Orthorhombic K2FeSe2 from first principles

This crystal was derived from K2MnSe2 (Ibam) by replacing Mn by Fe.

The geometry is from r2SCAN (our DFT code, 500 eV cutoff) under symmetry constraints. Values from the hybrid HSE06 (our DFT code), PBEsol (our DFT code) and the machine-learned potential PET-OMat-S follow a separate relaxation.

Computing times, on virtual CPUs of a shared AMD EPYC server
Method | k-points | One run
r2SCAN (our DFT code) | 7×7×7 | 3.9 min on 2 CPUs
PBEsol (our DFT code) | 7×7×7 | 4.1 min on 2 CPUs
r2SCAN+rVV10 (our DFT code) | 7×7×7 | 2.5 min on 4 CPUs
TASK (VASP) | 7×7×7 | not given
r2SCANh (VASP) | 3×3×3 | not given
HSE06 (our DFT code) | 7×7×7 | 4.8 min on 16 CPUs
PET-OMat-S | n/a | under 1 s on 1 CPU
PBEsol+DMFT (w2dynamics) | 6×6×6 | not given
One run is the wall time to compute the 10-atom cell from scratch, at fixed geometry with those k-points, plus any analysis of its bands, orbitals and charges, which differs between methods. Semilocal runs correct the energies, forces and stresses of r2SCANh (VASP) for a coarse k-mesh, and a single run's time leaves them out. DMFT's k-points and times are for primitive cells, which can have fewer atoms, and one run covers its bands and all the iterations of its loop.

Bulk K2FeSe2 was computed with parallel spins. At its relaxed geometry under PBEsol, the lower of two antiparallel starts ends within 15 meV per magnetic atom, so the true order is left open.

data_K2FeSe2
_symmetry_space_group_name_H-M 'Ibam'
_symmetry_Int_Tables_number 72
_cell_length_a 7.066
_cell_length_b 13.232
_cell_length_c 6.199
_cell_angle_alpha 90
_cell_angle_beta 90
_cell_angle_gamma 90
loop_
_atom_site_label
_atom_site_fract_x
_atom_site_fract_y
_atom_site_fract_z
K1 0.3326 0.1456 0
Fe1 0 0 0.25
Se1 0.3077 0.3964 0

Property | r2SCAN | HSE06 | PBEsol | PET-OMat-S
Band gap (eV) | 1.24 | 1.59 | 0.32 | n/a
Formation energy (eV/atom) | −1.058 | −1.072 | −0.782 | −0.800
Spin moment per atom (μB) | 0.80 | 0.80 | 0.80 | n/a
Volume per atom (Å³) | 28.98 | 29.43 | 28.00 | 29.91
Bulk modulus (GPa) | 25 | n/a | 25 | 20
Harmonic-mean electron mass (m_e) | n/a | 1.342 | n/a | n/a
Shear modulus (GPa) | 11 | n/a | 11 | 10
Debye temperature from elasticity (K) | 199 | n/a | 195 | 185
Highest TO phonon at Γ (cm⁻¹) | n/a | n/a | 243 | 220

In r2SCAN the valence edge is mainly Fe d; the conduction edge is mainly Fe d. TASK in the program GPAW has no result, as it failed a test of convergence. Dynamical mean-field theory (PBEsol+DMFT in w2dynamics; U = 6.6 eV and J = 0.82 eV on Fe d; a static U of 3 eV on Se p) describes the paramagnet at 600 K. Such results depend on U and J, and a gap is typically 0.6 eV off. The paramagnet is an insulator, whose states are 79% Fe d just below the gap and 61% just above. It has a gap of about 1.2 eV and unscreened d moments of up to 3.8 μB.

At 0 K, PBEsol finds no imaginary vibration at the zone centre.